Monoclinic Sn6Ge7C3 from first principles

This crystal was modelled from Sn6Ge7Si3 (Pm; itself made from Ge by substitution) by replacing Si by C.

r2SCAN: meta-GGA DFT (VASP), gave the structure
PBEsol: plane-wave DFT (VASP), relaxed for itself

Computing times, on virtual CPUs of a shared Intel Xeon server
Method | k-points | One run
r2SCAN (VASP) | 4×8×2 | not given
r2SCAN (GPAW) | 4×8×2 | 7 min on 8 CPUs
PBEsol (VASP) | 4×8×2 | not given
HSE06 (VASP) | 3×4×1 | not given
One run is the wall time to compute the 16-atom cell from scratch, at fixed geometry with those k-points, plus any analysis of its bands, orbitals and charges, which differs between methods.

An atom moved by 1.4 Å as the cell relaxed, so its bonds may not be those that it was built with. A machine-learned potential finds that this structure, once disturbed, distorts and gains at least 63 meV per atom. The formation energy's elemental references include diamond-cubic C. The density of states is a broadened average over interpolated bands, and can be 20% or more from the value at the Fermi level itself.

The crystal is monoclinic (Pm). Its primitive cell in POSCAR format:
Sn6Ge7C3
1.0
7.3739 0 0.5194
0 4.24 0
0.9982 0 12.497
C Ge Sn
3 7 6
Direct
0.7285 0.5 0.6894
0.6657 0.5 0.7958
0.5759 0.5 0.8928
0.9918 0 0.4186
0.9863 0 0.864
0.1799 0.5 0.358
0.2307 0.5 0.1561
0.5146 0.5 0.3943
0.693 0 0.3345
0.7425 0 0.133
0.8732 0 0.6412
0.0971 0 0.0697
0.4803 0.5 0.6059
0.5824 0.5 0.0684
0.2577 0 0.689
0.4006 0 0.8894

Method | Formation energy (eV/atom) | Volume per atom (Å³) | Density of states within 0.4 eV of E_F (states/eV per atom)
r2SCAN | 0.471 | 24.28 | 0.23
PBEsol | 0.446 | 23.87 | 0.28

It has no band gap in r2SCAN. The machine-learned potential SevenNet-l3i5 has no result, as it relaxes the crystal to another structure.

In r2SCAN it is unstable against its elements.